Relaxed structures: Co6HfZrTiSi6

In Co6HfZrTiSi6, every Zr atom was replaced by Nb or Ta. Each began in the structure of Co6HfZrTiSi6, and the atoms and the lattice relaxed within its symmetry.

Co6HfZrTiSi6 (Fmm2), relaxed in HSE06:
{"group": "Fmm2", "cell": {"a": 5.203, "b": 9.485, "c": 15.594}, "sites": [["Co", "8b", 0.25, 0.25, 0.0841], ["Co", "8b", 0.25, 0.25, 0.249], ["Co", "8b", 0.25, 0.25, 0.4169], ["Hf", "4a", 0, 0, 0.9987], ["Si", "8c", 0, 0.1221, 0.1666], ["Si", "8c", 0, 0.1232, 0.5018], ["Si", "8c", 0, 0.1237, 0.8317], ["Ti", "4a", 0, 0, 0.6666], ["Zr", "4a", 0, 0, 0.3346]]}

Co6HfZrTiSi6 (Fmm2), relaxed in HSE03:
{"group": "Fmm2", "cell": {"a": 5.206, "b": 9.495, "c": 15.602}, "sites": [["Co", "8b", 0.25, 0.25, 0.0841], ["Co", "8b", 0.25, 0.25, 0.249], ["Co", "8b", 0.25, 0.25, 0.4169], ["Hf", "4a", 0, 0, 0.9988], ["Si", "8c", 0, 0.122, 0.1666], ["Si", "8c", 0, 0.1231, 0.5018], ["Si", "8c", 0, 0.1235, 0.8317], ["Ti", "4a", 0, 0, 0.6666], ["Zr", "4a", 0, 0, 0.3345]]}

Co6HfTiNbSi6 (Fmm2), relaxed in PBEsol:
{"group": "Fmm2", "cell": {"a": 5.136, "b": 9.586, "c": 15.406}, "sites": [["Co", "8b", 0.25, 0.25, 0.0841], ["Co", "8b", 0.25, 0.25, 0.2502], ["Co", "8b", 0.25, 0.25, 0.4157], ["Hf", "4a", 0, 0, 0.0002], ["Nb", "4a", 0, 0, 0.3341], ["Si", "8c", 0, 0.1195, 0.8318], ["Si", "8c", 0, 0.1195, 0.168], ["Si", "8c", 0, 0.1207, 0.5003], ["Ti", "4a", 0, 0, 0.6655]]}

Co6HfTiNbSi6 (Fmm2), relaxed in HSE06:
{"group": "Fmm2", "cell": {"a": 5.14, "b": 9.517, "c": 15.425}, "sites": [["Co", "8b", 0.25, 0.25, 0.0842], ["Co", "8b", 0.25, 0.25, 0.2502], ["Co", "8b", 0.25, 0.25, 0.4156], ["Hf", "4a", 0, 0, 0.0002], ["Nb", "4a", 0, 0, 0.335], ["Si", "8c", 0, 0.1213, 0.8316], ["Si", "8c", 0, 0.1214, 0.1683], ["Si", "8c", 0, 0.1226, 0.5001], ["Ti", "4a", 0, 0, 0.6646]]}

Co6HfTaTiSi6 (Fmm2), relaxed in PBEsol:
{"group": "Fmm2", "cell": {"a": 5.133, "b": 9.57, "c": 15.395}, "sites": [["Co", "8b", 0.25, 0.25, 0.0841], ["Co", "8b", 0.25, 0.25, 0.2504], ["Co", "8b", 0.25, 0.25, 0.4155], ["Hf", "4a", 0, 0, 0.0003], ["Si", "8c", 0, 0.1191, 0.8318], ["Si", "8c", 0, 0.1194, 0.1679], ["Si", "8c", 0, 0.1206, 0.5003], ["Ta", "4a", 0, 0, 0.3341], ["Ti", "4a", 0, 0, 0.6654]]}

Co6HfTaTiSi6 (Fmm2), relaxed in HSE06:
{"group": "Fmm2", "cell": {"a": 5.138, "b": 9.505, "c": 15.416}, "sites": [["Co", "8b", 0.25, 0.25, 0.0842], ["Co", "8b", 0.25, 0.25, 0.2504], ["Co", "8b", 0.25, 0.25, 0.4154], ["Hf", "4a", 0, 0, 0.0002], ["Si", "8c", 0, 0.1207, 0.8316], ["Si", "8c", 0, 0.1212, 0.1682], ["Si", "8c", 0, 0.1224, 0.5003], ["Ta", "4a", 0, 0, 0.335], ["Ti", "4a", 0, 0, 0.6646]]}

Co6HfTaTiSi6 (Fmm2), relaxed in HSE03:
{"group": "Fmm2", "cell": {"a": 5.141, "b": 9.514, "c": 15.424}, "sites": [["Co", "8b", 0.25, 0.25, 0.0846], ["Co", "8b", 0.25, 0.25, 0.2495], ["Co", "8b", 0.25, 0.25, 0.4158], ["Hf", "4a", 0, 0, 0.9997], ["Si", "8c", 0, 0.1206, 0.1684], ["Si", "8c", 0, 0.1211, 0.8318], ["Si", "8c", 0, 0.1223, 0.4997], ["Ta", "4a", 0, 0, 0.6652], ["Ti", "4a", 0, 0, 0.3353]]}
